Monoclinic Mg2Hg2Se3Te from first principles

Mg2Hg2Se3Te was built from Cd2Hg2Se3Te (Pm; itself made from CdSe by substitution) by replacing Cd by Mg.

How was it computed?
We optimised the atoms and lattice with plane-wave PBEsol in VASP, keeping the symmetry. We then ran the hybrid HSEsol (our DFT code) on the result. For comparison we relaxed it with the machine-learned potential MACE-MPA-0.

Computing times, on virtual CPUs of a shared Intel Xeon (Granite Rapids) server
Method | k-points | One run
PBEsol (VASP) | 4×6×4 | not given
HSEsol (our DFT code) | 2×4×2 | 4.4 min on 2 CPUs
MACE-MPA-0 | n/a | under 1 s on 1 CPU
One run is the wall time to compute the 8-atom cell from scratch, at fixed geometry with those k-points, plus any analysis of its bands, orbitals and charges, which differs between methods.

Spin-orbit coupling is left out of the properties listed below, though the crystal holds Hg and Te.

Where are the atoms?
The crystal is monoclinic (Pm). Its primitive cell in fractional coordinates:
a, b, c = 7.038, 4.369, 7.543 Å; α, β, γ = 90°, 90°, 90°
Se 0.109 0.5 0.1736
Se 0.1109 0 0.6627
Se 0.6282 0 0.33
Mg 0.0359 0.5 0.8355
Mg 0.9982 0 0.3333
Te 0.6365 0.5 0.8342
Hg 0.4886 0.5 0.1755
Hg 0.4893 0 0.6552

What does the calculation predict?
Method | Band gap (eV) | Formation energy (eV/atom) | Volume per atom (Å³) | Bulk modulus (GPa)
PBEsol | 0.16 | −0.645 | 28.99 | n/a
HSEsol | 0.91 | n/a | n/a | n/a
MACE-MPA-0 | n/a | −0.685 | 30.60 | 40

The PBEsol gap is so narrow that the bands may be crossed or inverted.

What is known of its stability?
At 0 K, MACE-MPA-0 finds no imaginary vibration in a supercell of 16 atoms.